Crystal record: RbSe3 (P-1)

This crystal was built from CsS3 (P-1) by replacing S by Se, then replacing Cs by Rb.

How was it computed?
VASP relaxed the cell in HSE06, with PBE PAW potentials (Se, Rb_sv), a 450 eV cutoff, Gaussian smearing of 0.02 eV, 25% exact exchange screened at 0.2 1/Å, and energies, forces and stresses corrected to twice the k-points along each axis by r2SCAN's change. That geometry also served for G0W0@r2SCAN (VASP).

Computing times, on virtual CPUs of a shared Intel Xeon server
Method | k-points | One run
HSE06 (VASP) | 3×2×1 | 5.6 min on 6 CPUs
r2SCAN (VASP) | 6×3×2 | 4.8 min on 8 CPUs
MS-B86bl (VASP) | 6×3×2 | 7.3 min on 4 CPUs
HSEsol (VASP) | 3×2×1 | 4.2 min on 6 CPUs
G0W0@r2SCAN (VASP) | 3×2×1 | 20 min on 16 CPUs
evGW@r2SCAN (VASP) | 3×2×1 | 26 min on 16 CPUs
One run is the wall time to compute the 16-atom cell from scratch, at fixed geometry with those k-points, plus any analysis of its bands, orbitals and charges, which differs between methods. Semilocal runs correct the energies, forces and stresses of HSE06 (VASP) for a coarse k-mesh, and a single run's time leaves them out.

The G0W0@r2SCAN gap is rough, as its basis and k-mesh aren't fully converged. The HSE06 k-mesh is coarse, which can put its gap about 0.1 eV off.

Where are the atoms?
The crystal is triclinic (P-1). Its primitive cell in POSCAR format:
RbSe3
1.0
0.5225 0.1095 -4.8349
0.4488 10.2316 -0.4376
11.4185 0.3324 -0.2022
Se Rb
12 4
Direct
0.1167 0.0145 0.7161
0.8833 0.9855 0.2839
0.3677 0.2255 0.137
0.6323 0.7745 0.863
0.306 0.9532 0.8924
0.694 0.0468 0.1076
0.4054 0.5949 0.8183
0.5946 0.4051 0.1817
0.4362 0.3496 0.6487
0.5638 0.6504 0.3513
0.4428 0.1337 0.5923
0.5572 0.8663 0.4077
0.0221 0.3334 0.4104
0.9779 0.6666 0.5896
0.131 0.6723 0.1187
0.869 0.3277 0.8813

What is known of its stability?
At 0 K, the machine-learned potential PET-OMat-S finds no imaginary vibration in a supercell of 32 atoms.

What does the calculation predict?
Method | Band gap (eV) | Formation energy (eV/atom) | Volume per atom (Å³)
HSE06 | 1.95 | −0.570 | 35.16
G0W0@r2SCAN | 2.43 | n/a | n/a

In HSE06 the gap is nearly direct; the conduction edge is mainly Se p. evGW@r2SCAN tends to overestimate gaps. The self-consistent evGW@r2SCAN in the program VASP gives a band gap of 2.86 eV. PBEsol in the program VASP disagrees on the band gap, giving 0.62 eV. Local-orbital PBEsol in the program SIESTA disagrees on the band gap, giving 1.08 eV.